Crystal record: SrYMg4 (P63mc)

SrYMg4 was built from CaMg2 (P63/mmc) by replacing 50% of the Ca by Sr in an ordered pattern, then replacing Ca by Y.

PBEsol: plane-wave DFT (VASP), gave the structure
PET-OMat-S: machine-learned potential, relaxed for itself

Computing times, on virtual CPUs of a shared server
Method | k-points | One run
PBEsol (VASP) | 5×5×3 | 66 s on 2 CPUs
PET-OMat-S | n/a | under 1 s on 1 CPU
One run is the wall time to compute the 12-atom cell from scratch, at fixed geometry with those k-points, plus any analysis of its bands, orbitals and charges, which differs between methods.

The density of states is a broadened average over interpolated bands, and can be 20% or more from the value at the Fermi level itself. In a related crystal, the density of states within 0.4 eV of E_F still moved on a denser k-mesh.

data_SrYMg4
_symmetry_space_group_name_H-M 'P63mc'
_symmetry_Int_Tables_number 186
_cell_length_a 6.209
_cell_length_b 6.209
_cell_length_c 9.929
_cell_angle_alpha 90
_cell_angle_beta 90
_cell_angle_gamma 120
loop_
_atom_site_label
_atom_site_fract_x
_atom_site_fract_y
_atom_site_fract_z
Mg1 0.3387 0.1694 0.25
Mg2 0 0 0.0038
Sr1 0.3333 0.6667 0.4368
Y1 0.3333 0.6667 0.0594

Property | Method and value
Formation energy (eV/atom) | PBEsol gives −0.055, PET-OMat-S gives −0.055
Volume per atom (Å³) | PBEsol gives 27.62, PET-OMat-S gives 28.22
Bulk modulus (GPa) | PET-OMat-S gives 33
Density of states within 0.4 eV of E_F (states/eV per atom) | PBEsol gives 0.92

It has no band gap in PBEsol.

At 0 K, PET-OMat-S finds no imaginary vibration in a supercell of 48 atoms.